Relaxed structures: CrMn2I6

In CrMn2I6, every I atom was replaced by Cl or Br. Each began in the structure of CrMn2I6, and the atoms and the lattice relaxed within its symmetry.

CrMn2Cl6 (C2/m), spin-polarized, relaxed in rev-vdW-DF2 (VASP):
{"group": "C2/m", "cell": {"a": 6.47, "b": 3.564, "c": 17.413, "beta": 92.5}, "sites": [["Cl", "4i", 0.0238, 0, 0.7473], ["Cl", "4i", 0.1338, 0.5, 0.0803], ["Cl", "4i", 0.1691, 0.5, 0.5867], ["Cr", "2a", 0, 0, 0], ["Mn", "4i", 0.1536, 0.5, 0.333]]}

CrMn2Br6 (C2/m), spin-polarized, relaxed in rev-vdW-DF2 (VASP):
{"group": "C2/m", "cell": {"a": 6.751, "b": 3.75, "c": 18.735, "beta": 92.24}, "sites": [["Br", "4i", 0.023, 0, 0.7485], ["Br", "4i", 0.1357, 0.5, 0.0808], ["Br", "4i", 0.1699, 0.5, 0.586], ["Cr", "2a", 0, 0, 0], ["Mn", "4i", 0.1535, 0.5, 0.3328]]}
